Relaxed structures from a DFT study of Bi on Si's site in SiO2 (P3221)

They can include metastable forms and reference structures, such as a clean host or a free molecule. Learned potentials proposed many of the starting structures, and made any amorphous part.

A periodic cell (1 Bi, 48 O and 23 Si atoms, charge -3), relaxed in DD-RSH-CAM:
72
Lattice="-4.9196 -8.521 0 -9.8392 0 0 0 0 -10.8317" pbc="T T T"
Si -6.194 -2.101 -10.816
Si -1.174 -1.993 -10.767
Si -8.438 -6.363 -10.725
O -12.002 -5.996 -10.225
O -7.055 -6.198 -10.059
O -7.503 -2.629 -10.125
O -2.469 -2.446 -9.977
O -4.693 -6.67 -9.817
O -4.972 -1.866 -9.84
O -9.814 -1.702 -9.781
O -9.617 -6.82 -9.736
Si -11.071 -6.631 -9.08
Si -8.641 -2.542 -8.999
Si -3.696 -2.271 -8.967
Si -5.915 -6.208 -8.791
O -9.309 -3.992 -8.729
O -11.72 -7.946 -8.535
O -6.183 -4.641 -8.41
O -6.619 -7.574 -8.157
O -3.861 -3.609 -8.179
O -3.378 -1.045 -7.998
O -10.967 -5.616 -7.838
O -8.259 -1.969 -7.633
O -4.831 -6.081 -7.442
Si -9.947 -4.497 -7.365
Si -4.966 -4.398 -7.229
Si -2.469 -0.014 -7.206
Bi -13.134 -8.224 -7.019
O -10.731 -3.372 -6.545
O -5.823 -3.161 -6.516
O -8.898 -5.157 -6.356
O -1.426 -0.838 -6.303
O -8.35 -7.713 -6.229
O -6.661 -0.626 -5.887
O -3.996 -4.585 -5.829
Si -10.878 -2.167 -5.524
Si -6.077 -2.02 -5.463
Si -8.509 -6.367 -5.408
Si -13.29 -6.03 -5.4
O -7.129 -6.01 -4.709
O -9.522 -1.91 -4.723
O -4.669 -1.718 -4.701
O -4.617 -6.696 -4.403
O -12.078 -5.69 -4.352
O -2.16 -2.465 -4.44
O -9.614 -6.589 -4.289
O -7.044 -2.628 -4.289
Si -5.982 -6.4 -3.674
Si -3.543 -2.172 -3.71
Si -8.431 -2.298 -3.623
Si -10.969 -6.376 -3.483
O -11.417 -7.778 -2.876
O -6.444 -7.698 -2.87
O -3.938 -3.469 -2.888
O -8.925 -3.591 -2.83
O -5.853 -5.21 -2.628
O -8.315 -1.087 -2.584
O -3.314 -1.003 -2.636
O -10.708 -5.382 -2.27
Si -4.896 -4.203 -1.865
Si -7.37 -8.466 -1.828
Si -7.422 -0.007 -1.822
Si -9.766 -4.271 -1.657
O -13.294 -7.488 -1.097
O -8.354 -7.478 -1.069
O -5.8 -3.144 -1.121
O -10.645 -3.153 -0.964
O -3.984 -4.977 -0.833
O -1.508 -0.688 -0.786
O -6.5 -0.724 -0.744
O -8.821 -4.987 -0.621
Si -13.435 -6.295 -0.028

A periodic cell (1 Bi, 48 O and 23 Si atoms, net moment 1 μB), relaxed in DD-RSH-CAM:
72
Lattice="-4.9196 -8.521 0 -9.8392 0 0 0 0 -10.8317" pbc="T T T"
O -12.005 -6.029 -10.235
O -9.633 -1.904 -10.164
O -7.11 -5.976 -10.089
O -4.79 -1.755 -10.132
O -2.309 -2.509 -9.861
O -9.554 -6.783 -9.802
O -7.213 -2.621 -9.786
O -4.633 -6.598 -9.656
Si -10.997 -6.642 -9.157
Si -8.653 -2.591 -9.115
Si -3.654 -2.154 -9.093
Si -6.039 -6.317 -8.953
O -11.503 -8.084 -8.705
O -9.214 -4.009 -8.641
O -6.446 -7.658 -8.201
O -4.074 -3.432 -8.244
O -3.411 -0.93 -8.113
O -10.94 -5.687 -7.87
O -5.953 -5.128 -7.886
O -8.665 -1.799 -7.737
Si -10.006 -4.51 -7.335
Bi -12.804 -8.508 -7.239
Si -7.392 -8.514 -7.248
Si -5.092 -3.996 -7.161
O -13.585 -6.685 -6.773
O -10.872 -3.379 -6.612
O -6.033 -2.824 -6.624
O -8.326 -7.569 -6.386
O -1.535 -0.855 -6.291
O -8.991 -5.07 -6.247
O -4.301 -4.492 -5.851
O -6.573 -0.426 -5.785
Si -10.958 -2.194 -5.542
Si -8.575 -6.351 -5.402
Si -3.738 -5.911 -5.383
Si -6.077 -1.872 -5.334
O -9.55 -1.912 -4.842
O -12.138 -5.889 -4.71
O -4.629 -1.74 -4.7
O -7.234 -5.997 -4.625
O -9.714 -6.755 -4.369
O -2.184 -2.541 -4.403
O -4.719 -6.609 -4.344
O -7.086 -2.479 -4.254
Si -8.542 -2.256 -3.65
Si -11.095 -6.462 -3.64
Si -6.111 -6.443 -3.595
Si -3.557 -2.247 -3.644
O -11.622 -7.777 -2.917
O -6.49 -7.843 -2.949
O -9.006 -3.594 -2.934
O -4.075 -3.578 -2.936
O -8.524 -1.058 -2.594
O -10.866 -5.362 -2.516
O -5.961 -5.334 -2.468
O -3.374 -1.118 -2.528
Si -12.529 -8.515 -1.832
Si -7.403 -8.517 -1.834
Si -9.935 -4.278 -1.837
Si -5.011 -4.234 -1.825
O -10.89 -3.183 -1.192
O -5.944 -3.148 -1.15
O -13.439 -7.447 -1.07
O -8.29 -7.392 -1.142
O -9 -4.937 -0.727
O -4.084 -4.912 -0.724
O -6.704 -0.735 -0.748
O -1.575 -0.672 -0.717
Si -11.031 -2.07 -0.069
Si -8.48 -6.269 -0.021
Si -3.62 -6.252 -0.011
Si -6.172 -2.048 -0.026

A periodic cell (48 O and 24 Si atoms), relaxed in DD-RSH-CAM:
72
Lattice="-4.9196 -8.521 0 -9.8392 0 0 0 0 -10.8317" pbc="T T T"
O -7.164 -6.064 -10.16
O -12.082 -6.004 -10.14
O -4.735 -1.794 -10.111
O -9.648 -1.748 -10.112
O -7.198 -2.53 -9.777
O -2.263 -2.495 -9.756
O -9.632 -6.727 -9.738
O -4.695 -6.707 -9.722
Si -11.034 -6.468 -9.036
Si -6.113 -6.479 -9.037
Si -8.577 -2.238 -9.035
Si -3.654 -2.235 -9.028
O -11.518 -7.811 -8.337
O -6.569 -7.824 -8.317
O -9.06 -3.575 -8.334
O -4.113 -3.58 -8.308
O -6.002 -5.318 -7.953
O -10.902 -5.335 -7.927
O -8.393 -1.106 -7.934
O -3.496 -1.086 -7.935
Si -7.498 -8.519 -7.224
Si -9.975 -4.258 -7.226
Si -5.058 -4.267 -7.222
Si -7.493 -0.002 -7.232
O -13.354 -7.465 -6.514
O -8.429 -7.431 -6.532
O -10.888 -3.167 -6.516
O -5.962 -3.17 -6.509
O -9.057 -4.951 -6.126
O -4.15 -4.984 -6.131
O -6.547 -0.675 -6.143
O -1.663 -0.685 -6.117
Si -8.57 -6.293 -5.428
Si -3.661 -6.319 -5.417
Si -6.076 -2.012 -5.424
Si -1.171 -2.024 -5.414
O -12.097 -6.056 -4.712
O -7.165 -6.034 -4.728
O -9.594 -1.774 -4.735
O -4.663 -1.758 -4.74
O -4.715 -6.771 -4.311
O -9.627 -6.745 -4.325
O -2.213 -2.468 -4.296
O -7.126 -2.435 -4.305
Si -11.024 -6.474 -3.614
Si -6.118 -6.492 -3.619
Si -8.541 -2.201 -3.619
Si -3.632 -2.225 -3.62
O -11.482 -7.804 -2.874
O -6.613 -7.827 -2.91
O -4.127 -3.577 -2.949
O -9.01 -3.544 -2.911
O -10.877 -5.307 -2.542
O -5.972 -5.343 -2.526
O -3.519 -1.1 -2.499
O -8.431 -1.048 -2.526
Si -12.424 -8.502 -1.798
Si -7.53 -8.515 -1.806
Si -5.044 -4.255 -1.836
Si -9.949 -4.234 -1.824
O -13.353 -7.423 -1.091
O -8.469 -7.431 -1.122
O -5.955 -3.154 -1.142
O -10.869 -3.141 -1.123
O -9.044 -4.937 -0.717
O -4.126 -4.938 -0.729
O -6.603 -0.687 -0.692
O -1.691 -0.668 -0.694
Si -8.579 -6.288 -0.017
Si -3.646 -6.269 -0.005
Si -6.122 -2.043 -0.015
Si -1.198 -2.015 -0.009

A periodic cell (1 Bi, 48 O and 23 Si atoms, charge -2, net moment 1 μB), relaxed in HSE06:
72
Lattice="-4.9196 -8.521 0 -9.8392 0 0 0 0 -10.8317" pbc="T T T"
Si -13.43 -6.266 -10.812
Si -6.168 -2.069 -10.787
Si -10.954 -1.989 -10.817
O -11.957 -6.028 -10.225
O -7.093 -5.984 -10.155
O -4.77 -1.886 -10.034
O -9.624 -1.761 -9.961
O -2.275 -2.548 -9.871
O -7.258 -2.673 -9.793
O -9.536 -6.843 -9.74
O -4.648 -6.62 -9.662
Si -11.019 -6.728 -9.076
Si -6.062 -6.309 -8.951
Si -3.612 -2.317 -9.002
Si -8.626 -2.573 -8.943
O -9.282 -4.05 -8.707
O -11.567 -8.126 -8.628
O -6.516 -7.697 -8.257
O -3.855 -3.665 -8.197
O -3.398 -1.073 -8.007
O -6.071 -5.1 -7.908
O -10.943 -5.723 -7.797
O -8.517 -2.004 -7.481
Si -10.013 -4.504 -7.335
Bi -13.191 -8.383 -7.173
Si -2.493 -0.02 -7.232
O -3.967 -5.905 -6.952
Si -4.859 -4.303 -7.046
O -5.797 -2.954 -6.73
O -10.906 -3.358 -6.613
O -8.374 -7.566 -6.405
O -8.965 -5.012 -6.213
O -1.481 -0.782 -6.231
O -6.521 -0.496 -5.999
Si -10.913 -2.173 -5.519
Si -5.996 -1.9 -5.534
Si -8.51 -6.32 -5.41
Si -3.677 -5.787 -5.362
O -4.291 -4.278 -5.408
O -11.999 -5.897 -4.8
O -9.503 -1.905 -4.806
O -7.085 -6.017 -4.732
O -4.59 -1.64 -4.716
O -6.98 -2.56 -4.366
O -2.127 -2.532 -4.357
O -9.561 -6.697 -4.253
O -4.574 -6.678 -4.32
Si -8.401 -2.297 -3.699
Si -3.557 -2.236 -3.67
Si -6.004 -6.459 -3.629
Si -11.023 -6.43 -3.64
O -8.892 -3.655 -2.97
O -11.521 -7.76 -2.893
O -6.443 -7.847 -2.948
O -4.007 -3.549 -2.86
O -8.377 -1.124 -2.575
O -10.913 -5.269 -2.519
O -5.933 -5.33 -2.489
O -3.354 -1.115 -2.507
Si -12.437 -8.52 -1.809
Si -7.389 -8.501 -1.82
Si -9.892 -4.228 -1.847
Si -4.996 -4.219 -1.802
O -8.353 -7.391 -1.172
O -5.978 -3.137 -1.154
O -10.738 -3.034 -1.193
O -13.415 -7.454 -1.091
O -9.023 -4.938 -0.705
O -4.068 -4.9 -0.683
O -6.598 -0.688 -0.676
O -1.545 -0.582 -0.645
Si -8.512 -6.286 -0.001

A periodic cell (1 Bi, 48 O and 23 Si atoms, charge -3), relaxed in HSE06:
72
Lattice="-4.9196 -8.521 0 -9.8392 0 0 0 0 -10.8317" pbc="T T T"
Si -8.424 -6.334 -10.762
Si -6.194 -2.057 -10.819
Si -1.156 -1.937 -10.759
O -11.949 -5.973 -10.25
O -6.978 -6.211 -10.182
O -7.459 -2.625 -10.059
O -2.409 -2.474 -9.928
O -4.917 -1.865 -9.883
O -4.629 -6.726 -9.768
O -9.764 -1.637 -9.793
O -9.55 -6.825 -9.704
Si -11.04 -6.651 -9.082
Si -8.645 -2.536 -8.966
Si -3.686 -2.338 -8.955
Si -5.935 -6.272 -8.815
O -9.355 -3.999 -8.757
O -11.694 -8.004 -8.589
O -6.261 -4.708 -8.391
O -6.671 -7.677 -8.271
O -3.884 -3.734 -8.243
O -3.426 -1.15 -7.897
O -10.979 -5.657 -7.792
O -8.326 -2.008 -7.546
O -4.898 -6.156 -7.396
Si -9.988 -4.471 -7.353
Si -5.015 -4.439 -7.22
Si -2.513 -0.029 -7.206
Bi -13.153 -8.213 -7.038
O -10.83 -3.328 -6.581
O -5.83 -3.119 -6.574
O -8.406 -7.64 -6.298
O -8.915 -5.049 -6.289
O -1.442 -0.759 -6.224
O -6.631 -0.57 -5.874
O -4.025 -4.594 -5.814
Si -10.872 -2.138 -5.505
Si -6.041 -1.984 -5.479
Si -8.471 -6.311 -5.407
Si -13.258 -6.05 -5.409
O -7.021 -5.988 -4.793
O -9.46 -1.885 -4.773
O -4.591 -1.697 -4.752
O -11.962 -5.658 -4.446
O -4.52 -6.718 -4.301
O -6.971 -2.627 -4.263
O -2.092 -2.478 -4.346
O -9.494 -6.578 -4.196
Si -5.956 -6.444 -3.669
Si -3.539 -2.222 -3.69
Si -8.399 -2.312 -3.635
Si -10.925 -6.378 -3.486
O -6.5 -7.794 -2.968
O -11.415 -7.813 -2.941
O -8.93 -3.649 -2.903
O -3.987 -3.573 -2.95
O -5.917 -5.3 -2.534
O -8.339 -1.12 -2.538
O -3.383 -1.1 -2.529
O -10.761 -5.398 -2.216
Si -12.36 -8.501 -1.836
Si -7.424 -8.471 -1.836
Si -4.956 -4.212 -1.848
Si -9.789 -4.247 -1.673
O -13.324 -7.4 -1.179
O -8.428 -7.419 -1.159
O -5.871 -3.076 -1.196
O -10.649 -3.058 -1.036
O -4.034 -4.884 -0.726
O -6.519 -0.635 -0.692
O -1.542 -0.591 -0.718
O -8.828 -4.91 -0.591
Si -13.42 -6.262 -0.019

A periodic cell (1 Bi, 48 O and 23 Si atoms, charge -3), relaxed in r2SCAN:
72
Lattice="-4.9196 -8.521 0 -9.8392 0 0 0 0 -10.8317" pbc="T T T"
Si -8.421 -6.327 -10.779
Si -6.194 -2.048 -10.817
Si -1.145 -1.916 -10.754
O -6.96 -6.222 -10.223
O -11.939 -5.96 -10.249
O -7.448 -2.625 -10.036
O -2.383 -2.474 -9.907
O -4.901 -1.871 -9.894
O -4.612 -6.734 -9.752
O -9.744 -1.619 -9.786
O -9.53 -6.822 -9.699
Si -11.029 -6.661 -9.087
Si -8.643 -2.539 -8.951
Si -3.68 -2.359 -8.953
Si -5.952 -6.297 -8.831
O -9.371 -3.999 -8.759
O -11.684 -8.028 -8.624
O -6.288 -4.723 -8.392
O -6.696 -7.71 -8.312
O -3.89 -3.772 -8.264
O -3.439 -1.186 -7.868
O -10.978 -5.677 -7.783
O -8.342 -2.039 -7.509
O -4.94 -6.18 -7.376
Si -10.001 -4.47 -7.349
Si -5.028 -4.443 -7.218
Si -2.531 -0.038 -7.21
Bi -13.196 -8.244 -7.083
O -10.853 -3.324 -6.584
O -5.823 -3.105 -6.586
O -8.414 -7.622 -6.312
O -8.921 -5.029 -6.277
O -1.453 -0.747 -6.212
O -6.624 -0.545 -5.877
O -4.028 -4.593 -5.811
Si -10.874 -2.134 -5.5
Si -6.032 -1.965 -5.489
Si -8.455 -6.297 -5.405
Si -13.247 -6.04 -5.386
O -6.99 -5.983 -4.812
O -9.452 -1.874 -4.782
O -4.574 -1.696 -4.761
O -11.923 -5.651 -4.464
O -4.492 -6.711 -4.261
O -6.956 -2.621 -4.269
O -2.081 -2.483 -4.325
O -9.458 -6.57 -4.173
Si -5.951 -6.454 -3.664
Si -3.54 -2.237 -3.682
Si -8.39 -2.308 -3.643
Si -10.902 -6.373 -3.481
O -6.519 -7.817 -2.996
O -4.006 -3.596 -2.96
O -11.401 -7.807 -2.937
O -8.928 -3.651 -2.917
O -5.937 -5.322 -2.51
O -8.332 -1.118 -2.538
O -3.398 -1.129 -2.499
O -10.77 -5.383 -2.213
Si -12.357 -8.49 -1.836
Si -7.438 -8.476 -1.841
Si -4.979 -4.215 -1.842
Si -9.79 -4.23 -1.677
O -13.323 -7.379 -1.188
O -8.446 -7.408 -1.183
O -5.893 -3.062 -1.211
O -10.64 -3.027 -1.047
O -4.054 -4.865 -0.705
O -6.52 -0.62 -0.682
O -1.546 -0.568 -0.711
O -8.832 -4.895 -0.59
Si -13.417 -6.248 -0.015

A periodic cell (1 Bi, 48 O and 23 Si atoms, charge -2, net moment 1 μB), relaxed in DD-RSH-CAM:
72
Lattice="-4.9196 -8.521 0 -9.8392 0 0 0 0 -10.8317" pbc="T T T"
Si -13.455 -6.295 -10.819
Si -8.521 -6.316 -10.825
Si -6.171 -2.092 -10.787
Si -10.976 -2.031 -10.811
O -12.031 -6.025 -10.18
O -7.166 -5.996 -10.069
O -4.828 -1.908 -9.969
O -7.318 -2.645 -9.854
O -2.341 -2.524 -9.909
O -9.693 -1.795 -9.915
O -9.614 -6.813 -9.799
O -4.716 -6.607 -9.722
Si -11.048 -6.689 -9.08
Si -8.635 -2.561 -8.955
Si -3.627 -2.287 -8.993
Si -6.072 -6.295 -8.939
O -9.255 -4.024 -8.679
O -11.573 -8.061 -8.592
O -6.5 -7.639 -8.185
O -3.829 -3.597 -8.142
O -3.355 -1.021 -8.066
O -5.982 -5.078 -7.937
O -10.923 -5.68 -7.834
O -8.467 -1.97 -7.53
Si -9.976 -4.515 -7.338
Bi -13.155 -8.393 -7.168
Si -2.462 -0.026 -7.229
Si -4.821 -4.286 -7.037
O -3.93 -5.879 -6.931
O -5.786 -2.986 -6.697
O -10.82 -3.391 -6.572
O -8.327 -7.632 -6.345
O -8.94 -5.101 -6.272
O -1.47 -0.848 -6.285
O -6.506 -0.545 -6.042
Si -10.922 -2.195 -5.522
Si -6.016 -1.927 -5.533
Si -8.529 -6.367 -5.413
Si -3.702 -5.768 -5.356
O -4.29 -4.278 -5.411
O -9.562 -1.914 -4.753
O -7.158 -6.038 -4.679
O -12.073 -5.915 -4.742
O -4.657 -1.679 -4.671
O -4.648 -6.644 -4.379
O -7.048 -2.546 -4.417
O -2.184 -2.524 -4.421
O -9.631 -6.692 -4.314
Si -8.418 -2.262 -3.698
Si -3.567 -2.218 -3.682
Si -11.039 -6.405 -3.639
Si -6.03 -6.426 -3.631
O -6.424 -7.779 -2.893
O -8.873 -3.574 -2.904
O -11.499 -7.691 -2.828
O -3.992 -3.497 -2.83
O -10.853 -5.224 -2.579
O -8.324 -1.066 -2.629
O -3.302 -1.074 -2.575
O -5.904 -5.273 -2.547
Si -12.399 -8.519 -1.804
Si -7.351 -8.51 -1.823
Si -9.854 -4.233 -1.841
Si -4.966 -4.218 -1.815
O -8.291 -7.451 -1.101
O -5.916 -3.175 -1.101
O -10.71 -3.113 -1.116
O -13.369 -7.507 -1.038
O -8.987 -5.009 -0.767
O -4.055 -4.974 -0.758
O -6.573 -0.746 -0.722
O -1.517 -0.665 -0.709

A periodic cell (1 Bi, 48 O and 23 Si atoms, charge -3), relaxed in DD-RSH-CAM:
72
Lattice="-4.9196 -8.521 0 -9.8392 0 0 0 0 -10.8317" pbc="T T T"
Si -8.404 -6.343 -10.76
Si -6.161 -2.101 -10.806
Si -1.155 -2.001 -10.758
O -11.973 -5.961 -10.218
O -7 -6.214 -10.126
O -7.414 -2.572 -9.995
O -2.378 -2.474 -9.875
O -4.871 -1.88 -9.918
O -9.573 -6.779 -9.753
O -4.64 -6.668 -9.774
O -9.745 -1.689 -9.847
Si -11.024 -6.602 -9.088
Si -8.638 -2.519 -8.97
Si -3.669 -2.299 -8.952
Si -5.92 -6.238 -8.803
O -9.308 -3.977 -8.736
O -11.657 -7.933 -8.562
O -6.194 -4.67 -8.432
O -6.633 -7.631 -8.228
O -3.898 -3.643 -8.189
O -3.41 -1.08 -7.957
O -10.932 -5.61 -7.826
O -8.38 -1.966 -7.565
O -4.894 -6.099 -7.412
Si -9.938 -4.462 -7.354
Si -5.009 -4.415 -7.225
Si -2.487 -0.015 -7.222
Bi -13.11 -8.203 -7.059
O -10.758 -3.355 -6.543
O -5.864 -3.174 -6.522
O -8.357 -7.656 -6.288
O -8.888 -5.097 -6.327
O -1.457 -0.814 -6.282
O -6.651 -0.617 -5.935
O -4.01 -4.599 -5.837
Si -10.904 -2.152 -5.516
Si -6.098 -2.014 -5.482
Si -8.504 -6.34 -5.419
Si -13.297 -6.038 -5.39
O -7.12 -6.026 -4.704
O -9.559 -1.873 -4.706
O -4.689 -1.731 -4.717
O -4.606 -6.695 -4.372
O -12.069 -5.697 -4.361
O -2.187 -2.472 -4.433
O -9.608 -6.594 -4.305
O -7.075 -2.599 -4.308
Si -5.987 -6.435 -3.661
Si -3.579 -2.193 -3.711
Si -8.453 -2.269 -3.627
Si -10.958 -6.379 -3.49
O -11.405 -7.779 -2.877
O -6.451 -7.759 -2.896
O -4.002 -3.489 -2.894
O -8.939 -3.568 -2.839
O -5.878 -5.271 -2.581
O -8.319 -1.069 -2.575
O -3.356 -1.031 -2.625
O -10.691 -5.387 -2.276
Si -7.394 -8.489 -1.838
Si -4.933 -4.229 -1.847
Si -7.407 -0.004 -1.816
Si -9.763 -4.262 -1.665
O -13.261 -7.476 -1.078
O -8.356 -7.455 -1.11
O -5.858 -3.185 -1.104
O -10.662 -3.162 -0.968
O -3.993 -4.97 -0.812
O -6.482 -0.738 -0.752
O -1.562 -0.71 -0.767
O -8.789 -4.956 -0.639
Si -13.408 -6.281 -0.01

A periodic cell (1 Bi, 48 O and 23 Si atoms, charge -1), relaxed in r2SCAN:
72
Lattice="-4.9196 -8.521 0 -9.8392 0 0 0 0 -10.8317" pbc="T T T"
Si -8.508 -6.309 -10.816
Si -3.607 -6.201 -10.825
O -11.969 -6.02 -10.224
O -4.798 -1.823 -10.166
O -7.14 -5.979 -10.032
O -9.575 -1.813 -10.016
O -7.22 -2.838 -9.922
O -9.59 -6.982 -9.835
O -2.269 -2.517 -9.847
O -4.633 -6.535 -9.62
Si -11.051 -6.82 -9.126
Si -8.59 -2.727 -9.068
Si -3.648 -2.175 -9.102
Si -6.042 -6.25 -8.891
O -9.32 -4.162 -8.804
O -11.73 -8.213 -8.735
O -3.994 -3.467 -8.213
O -3.458 -0.88 -8.167
O -6.418 -7.613 -8.122
O -10.847 -5.898 -7.809
O -6.005 -5.041 -7.821
O -8.399 -2.149 -7.623
Si -10 -4.603 -7.394
Bi -13.241 -8.507 -7.254
Si -7.421 -8.514 -7.246
Si -5.089 -3.903 -7.104
O -13.292 -6.344 -6.873
O -10.925 -3.474 -6.674
O -5.943 -2.611 -6.693
O -1.501 -0.898 -6.375
O -8.366 -7.623 -6.318
O -8.907 -5.037 -6.281
O -6.818 -0.296 -5.768
O -4.413 -4.344 -5.692
Si -10.964 -2.261 -5.606
Si -8.573 -6.329 -5.387
Si -3.679 -5.778 -5.429
Si -6.141 -1.689 -5.375
O -9.557 -1.974 -4.877
O -4.678 -1.529 -4.67
O -7.21 -5.989 -4.614
O -4.678 -6.705 -4.51
O -12.168 -5.666 -4.545
O -2.226 -2.529 -4.466
O -9.741 -6.684 -4.345
O -7.056 -2.488 -4.273
Si -6.028 -6.51 -3.661
Si -8.534 -2.309 -3.671
Si -3.595 -2.197 -3.685
Si -11.131 -6.424 -3.582
O -6.41 -7.932 -3.007
O -11.669 -7.81 -2.956
O -8.988 -3.694 -2.975
O -4.054 -3.589 -3.017
O -8.582 -1.114 -2.565
O -5.86 -5.427 -2.482
O -3.348 -1.149 -2.471
O -10.879 -5.431 -2.336
Si -4.98 -4.227 -1.876
Si -12.584 -8.519 -1.831
Si -7.349 -8.517 -1.832
Si -9.907 -4.286 -1.786
O -5.961 -3.093 -1.318
O -8.258 -7.353 -1.199
O -10.799 -3.098 -1.174
O -13.496 -7.398 -1.097
O -4.055 -4.814 -0.689
O -6.747 -0.71 -0.711
O -8.967 -4.916 -0.649
O -1.506 -0.59 -0.65
Si -6.199 -2.089 -0.077
Si -10.946 -2.008 0.001

A periodic cell (1 Bi, 48 O and 23 Si atoms, charge -2, atomic moments summing to 0.7 μB), relaxed in r2SCAN:
72
Lattice="-4.9196 -8.521 0 -9.8392 0 0 0 0 -10.8317" pbc="T T T"
Si -13.428 -6.257 -10.81
Si -6.167 -2.061 -10.786
Si -10.945 -1.979 -10.818
O -11.946 -6.028 -10.231
O -7.08 -5.977 -10.17
O -4.753 -1.883 -10.052
O -9.603 -1.759 -9.969
O -2.255 -2.547 -9.858
O -7.239 -2.681 -9.776
O -9.523 -6.844 -9.724
O -4.637 -6.618 -9.649
Si -11.017 -6.741 -9.075
Si -6.063 -6.313 -8.954
Si -3.608 -2.325 -9.007
Si -8.617 -2.581 -8.939
O -9.286 -4.06 -8.714
O -11.573 -8.148 -8.642
O -6.529 -7.709 -8.277
O -3.866 -3.684 -8.217
O -3.41 -1.089 -7.994
O -6.089 -5.11 -7.895
O -10.95 -5.738 -7.789
O -8.525 -2.02 -7.466
Si -10.024 -4.507 -7.336
Bi -13.214 -8.371 -7.164
Si -2.505 -0.021 -7.235
O -3.972 -5.916 -6.957
Si -4.867 -4.304 -7.05
O -5.793 -2.938 -6.737
O -10.922 -3.353 -6.627
O -8.382 -7.554 -6.417
O -8.975 -4.999 -6.202
O -1.486 -0.774 -6.228
O -6.515 -0.468 -5.985
Si -10.911 -2.171 -5.524
Si -5.988 -1.885 -5.535
Si -8.503 -6.311 -5.409
Si -3.663 -5.794 -5.361
O -4.286 -4.277 -5.412
O -7.063 -6.015 -4.751
O -11.978 -5.889 -4.81
O -9.493 -1.907 -4.818
O -4.574 -1.636 -4.725
O -6.967 -2.557 -4.364
O -2.116 -2.54 -4.35
O -4.552 -6.67 -4.291
O -9.542 -6.696 -4.237
Si -8.397 -2.304 -3.702
Si -3.552 -2.245 -3.669
Si -6 -6.462 -3.626
Si -11.014 -6.437 -3.638
O -6.453 -7.855 -2.958
O -8.895 -3.669 -2.983
O -11.525 -7.772 -2.902
O -4.016 -3.563 -2.869
O -8.386 -1.135 -2.567
O -10.92 -5.281 -2.504
O -5.949 -5.338 -2.475
O -3.359 -1.127 -2.497
Si -12.448 -8.518 -1.809
Si -7.398 -8.5 -1.82
Si -9.898 -4.226 -1.848
Si -5.009 -4.217 -1.8
O -8.363 -7.383 -1.178
O -5.991 -3.122 -1.166
O -10.741 -3.019 -1.205
O -13.426 -7.438 -1.102
O -9.029 -4.925 -0.696
O -4.079 -4.883 -0.667
O -6.612 -0.674 -0.663
O -1.548 -0.568 -0.637
Si -8.512 -6.279 0

A periodic cell (1 Bi, 48 O and 23 Si atoms, charge -3), relaxed in r2SCAN:
72
Lattice="-4.9196 -8.521 0 -9.8392 0 0 0 0 -10.8317" pbc="T T T"
Si -8.422 -6.323 -10.773
Si -6.191 -2.048 -10.816
Si -1.147 -1.918 -10.754
O -11.939 -5.966 -10.252
O -6.958 -6.212 -10.219
O -7.441 -2.618 -10.026
O -2.382 -2.48 -9.904
O -4.893 -1.874 -9.899
O -4.615 -6.734 -9.752
O -9.745 -1.615 -9.793
O -9.534 -6.818 -9.697
Si -11.034 -6.663 -9.084
Si -8.645 -2.53 -8.951
Si -3.679 -2.361 -8.951
Si -5.949 -6.289 -8.827
O -9.373 -3.992 -8.759
O -11.685 -8.034 -8.623
O -6.291 -4.727 -8.389
O -6.692 -7.705 -8.311
O -3.896 -3.772 -8.261
O -3.435 -1.184 -7.869
O -10.978 -5.673 -7.785
O -8.348 -2.021 -7.511
O -4.93 -6.184 -7.379
Si -10.002 -4.469 -7.348
Si -5.034 -4.454 -7.221
Si -2.524 -0.037 -7.209
Bi -13.162 -8.2 -7.068
O -10.854 -3.324 -6.582
O -5.826 -3.106 -6.598
O -8.407 -7.622 -6.312
O -8.921 -5.029 -6.277
O -1.442 -0.746 -6.218
O -6.62 -0.551 -5.877
O -4.037 -4.598 -5.814
Si -10.872 -2.133 -5.5
Si -6.03 -1.972 -5.491
Si -8.458 -6.297 -5.407
Si -13.25 -6.052 -5.396
O -6.993 -5.983 -4.813
O -9.449 -1.879 -4.784
O -4.573 -1.697 -4.765
O -11.931 -5.655 -4.466
O -4.497 -6.717 -4.267
O -6.955 -2.627 -4.27
O -2.081 -2.476 -4.325
O -9.462 -6.572 -4.175
Si -5.953 -6.453 -3.665
Si -3.54 -2.234 -3.684
Si -8.388 -2.313 -3.643
Si -10.908 -6.377 -3.485
O -6.519 -7.813 -2.99
O -4.006 -3.592 -2.958
O -11.408 -7.813 -2.944
O -8.926 -3.657 -2.918
O -5.934 -5.32 -2.512
O -8.336 -1.125 -2.535
O -3.399 -1.124 -2.502
O -10.769 -5.391 -2.21
Si -12.362 -8.494 -1.838
Si -7.44 -8.473 -1.839
Si -4.976 -4.215 -1.842
Si -9.79 -4.234 -1.677
O -13.328 -7.382 -1.19
O -8.446 -7.403 -1.179
O -5.896 -3.068 -1.206
O -10.638 -3.027 -1.048
O -4.052 -4.868 -0.703
O -6.523 -0.622 -0.682
O -1.557 -0.569 -0.703
O -8.831 -4.891 -0.583
Si -13.417 -6.253 -0.015
